Relaxed structures: Sc2Ni2Zn

In Sc2Ni2Zn, every Ni atom was replaced by Cu, Rh or Pd. Each began in the structure of Sc2Ni2Zn, and the atoms and the lattice relaxed within its symmetry.

Sc2Cu2Zn (Immm), relaxed in PBEsol:
{"group": "Immm", "cell": {"a": 4.086, "b": 5.224, "c": 7.64}, "sites": [["Cu", "4g", 0, 0.2727, 0], ["Sc", "4i", 0, 0, 0.2969], ["Zn", "2b", 0, 0.5, 0.5]]}

Sc2Rh2Zn (Immm), relaxed in PBEsol:
{"group": "Immm", "cell": {"a": 4.045, "b": 5.601, "c": 7.471}, "sites": [["Rh", "4g", 0, 0.2668, 0], ["Sc", "4i", 0, 0, 0.2963], ["Zn", "2b", 0, 0.5, 0.5]]}

Sc2Pd2Zn (Immm), relaxed in PBEsol:
{"group": "Immm", "cell": {"a": 4.222, "b": 5.481, "c": 7.597}, "sites": [["Pd", "4g", 0, 0.2633, 0], ["Sc", "4i", 0, 0, 0.2996], ["Zn", "2b", 0, 0.5, 0.5]]}

Sc2Pd2Zn (Immm), held on the lattice of Sc2Ni2Zn, relaxed in r2SCAN:
{"group": "Immm", "cell": {"a": 4.077, "b": 5.142, "c": 7.466}, "sites": [["Pd", "4g", 0, 0.261, 0], ["Sc", "4i", 0, 0, 0.3019], ["Zn", "2b", 0, 0.5, 0.5]]}

Sc2Pd2Zn (Immm), held on the lattice of Sc2Ni2Zn, relaxed in PBEsol:
{"group": "Immm", "cell": {"a": 4.054, "b": 5.102, "c": 7.409}, "sites": [["Pd", "4g", 0, 0.2608, 0], ["Sc", "4i", 0, 0, 0.3023], ["Zn", "2b", 0, 0.5, 0.5]]}
